Relaxed structures: Cu2ZnSiSe4

In Cu2ZnSiSe4, one Si atom in 4 was replaced by Ga, Sb or Bi. All runs used one cell of 32 atoms, in which the atoms and the lattice relaxed.

Cu2ZnSiSe4 (I-4), relaxed in PBEsol (VASP):
{"group": "I-4", "cell": {"a": 5.527, "c": 10.898}, "sites": [["Cu", "2a", 0, 0, 0], ["Cu", "2c", 0, 0.5, 0.25], ["Se", "8g", 0.2384, 0.2482, 0.3785], ["Si", "2b", 0, 0, 0.5], ["Zn", "2d", 0, 0.5, 0.75]]}

Ga substituting for Si in Cu2ZnSiSe4 (I-4), 1 in 4, relaxed in PBEsol (VASP):
{"group": "I-4", "cell": {"a": 7.798, "c": 22.035}, "sites": [["Cu", "4e", 0, 0, 0.2534], ["Cu", "4f", 0, 0.5, 0.0011], ["Cu", "8g", 0.2458, 0.7512, 0.1261], ["Ga", "2b", 0, 0, 0.5], ["Se", "8g", 0.004, 0.7477, 0.1914], ["Se", "8g", 0.0047, 0.7412, 0.6879], ["Se", "8g", 0.0052, 0.2444, 0.9394], ["Se", "8g", 0.0067, 0.2521, 0.4366], ["Si", "2a", 0, 0, 0], ["Si", "2c", 0, 0.5, 0.25], ["Si", "2d", 0, 0.5, 0.75], ["Zn", "8g", 0.246, 0.2523, 0.1246]]}

Sb substituting for Si in Cu2ZnSiSe4 (I-4), 1 in 4, relaxed in PBEsol (VASP):
{"group": "I-4", "cell": {"a": 7.875, "c": 22.097}, "sites": [["Cu", "4e", 0, 0, 0.2561], ["Cu", "4f", 0, 0.5, 0.502], ["Cu", "8g", 0.2447, 0.7545, 0.1277], ["Sb", "2b", 0, 0, 0.5], ["Se", "8g", 0.0034, 0.7384, 0.6876], ["Se", "8g", 0.0049, 0.2416, 0.9388], ["Se", "8g", 0.0052, 0.2752, 0.431], ["Se", "8g", 0.0062, 0.7498, 0.194], ["Si", "2a", 0, 0, 0], ["Si", "2c", 0, 0.5, 0.25], ["Si", "2d", 0, 0.5, 0.75], ["Zn", "8g", 0.241, 0.2452, 0.1275]]}

Bi substituting for Si in Cu2ZnSiSe4 (I-4), 1 in 4, relaxed in PBEsol (VASP):
{"group": "I-4", "cell": {"a": 7.879, "c": 22.192}, "sites": [["Bi", "2b", 0, 0, 0.5], ["Cu", "4e", 0, 0, 0.2577], ["Cu", "4f", 0, 0.5, 0.5018], ["Cu", "8g", 0.2435, 0.756, 0.1284], ["Se", "8g", 0.003, 0.7372, 0.6872], ["Se", "8g", 0.0051, 0.2418, 0.9389], ["Se", "8g", 0.0053, 0.2811, 0.4287], ["Se", "8g", 0.0064, 0.7517, 0.1951], ["Si", "2a", 0, 0, 0], ["Si", "2c", 0, 0.5, 0.25], ["Si", "2d", 0, 0.5, 0.75], ["Zn", "8g", 0.2389, 0.2441, 0.128]]}
